Relaxed structures: ZrCoGe

Films of ZrCoGe were cut with (001) or (100) faces. Each has the bulk's composition, and bare surfaces. Indices refer to the conventional cell of the ordered crystal (P4/nmm). The in-plane lattice was held at the bulk's, and all atoms relaxed.

ZrCoGe (P4/nmm), relaxed in vdW-DF2 (VASP):
{"group": "P4/nmm", "origin": 2, "cell": {"a": 3.937, "c": 6.551}, "sites": [["Co", "2a", 0.25, 0.75, 0], ["Ge", "2c", 0.25, 0.25, 0.2388], ["Zr", "2c", 0.25, 0.25, 0.6854]]}

The (001) surface of ZrCoGe (P4/nmm), 12.8 Å film, relaxed in r2SCAN (VASP):
12
Lattice="3.8144 0 0 0 3.8144 0 0 0 23.5121" pbc="T T F"
Zr 0 1.907 6.668
Ge 1.907 0 7.02
Co 0 0 8.506
Co 1.907 1.907 8.506
Ge 0 1.907 10.054
Zr 1.907 0 10.608
Zr 0 1.907 12.904
Ge 1.907 0 13.459
Co 0 0 15.006
Co 1.907 1.907 15.006
Ge 0 1.907 16.492
Zr 1.907 0 16.844

The (001) surface of ZrCoGe (P4/nmm), 12.8 Å film, relaxed in vdW-DF2 (VASP):
12
Lattice="3.9371 0 0 0 3.9371 0 0 0 23.5121" pbc="T T F"
Zr 0 1.969 6.612
Ge 1.969 0 6.817
Co 0 0 8.433
Co 1.969 1.969 8.433
Ge 0 1.969 10.093
Zr 1.969 0 10.538
Zr 0 1.969 12.974
Ge 1.969 0 13.419
Co 0 0 15.079
Co 1.969 1.969 15.079
Ge 0 1.969 16.695
Zr 1.969 0 16.9

The (100) surface of ZrCoGe (P4/nmm), 13.3 Å film, relaxed in r2SCAN (VASP):
21
Lattice="3.8144 0 0 0 6.4267 0 0 0 24.3701" pbc="T T F"
Ge 1.907 5.171 6.288
Zr 1.907 1.765 6.454
Co 0 0.049 6.645
Zr 0 4.392 8.254
Co 1.907 0.035 8.391
Ge 0 1.525 8.431
Ge 1.907 4.928 10.243
Zr 1.907 2.066 10.32
Co 0 6.398 10.276
Ge 0 1.44 12.185
Zr 0 4.354 12.185
Co 1.907 6.397 12.185
Zr 1.907 2.066 14.051
Ge 1.907 4.928 14.127
Co 0 6.398 14.094
Ge 0 1.525 15.939
Co 1.907 0.035 15.979
Zr 0 4.392 16.116
Co 0 0.049 17.726
Zr 1.907 1.765 17.916
Ge 1.907 5.171 18.082

The (100) surface of ZrCoGe (P4/nmm), 13.3 Å film, relaxed in PBEsol (VASP):
21
Lattice="3.7891 0 0 0 6.3894 0 0 0 24.3701" pbc="T T F"
Ge 1.895 5.133 6.329
Zr 1.895 1.81 6.528
Co 0 0.058 6.678
Zr 0 4.349 8.281
Co 1.895 0.03 8.418
Ge 0 1.517 8.474
Zr 1.895 2.059 10.338
Ge 1.895 4.884 10.258
Co 0 6.351 10.292
Ge 0 1.427 12.185
Zr 0 4.31 12.185
Co 1.895 6.351 12.185
Zr 1.895 2.059 14.033
Ge 1.895 4.884 14.113
Co 0 6.351 14.078
Ge 0 1.517 15.896
Co 1.895 0.03 15.952
Zr 0 4.349 16.089
Co 0 0.058 17.692
Zr 1.895 1.81 17.842
Ge 1.895 5.133 18.041

The (100) surface of ZrCoGe (P4/nmm), 13.3 Å film, relaxed in vdW-DF2 (VASP):
21
Lattice="3.9371 0 0 0 6.55 0 0 0 24.3701" pbc="T T F"
Ge 1.969 5.21 6.047
Zr 1.969 1.719 6.236
Co 0 0.054 6.466
Zr 0 4.548 8.148
Co 1.969 0.038 8.254
Ge 0 1.642 8.292
Ge 1.969 4.962 10.184
Co 0 6.53 10.215
Zr 1.969 2.064 10.265
Ge 0 1.548 12.185
Zr 0 4.482 12.185
Co 1.969 6.53 12.185
Zr 1.969 2.064 14.105
Ge 1.969 4.962 14.186
Co 0 6.53 14.156
Co 1.969 0.038 16.116
Ge 0 1.642 16.078
Zr 0 4.548 16.222
Co 0 0.054 17.904
Zr 1.969 1.719 18.134
Ge 1.969 5.21 18.323
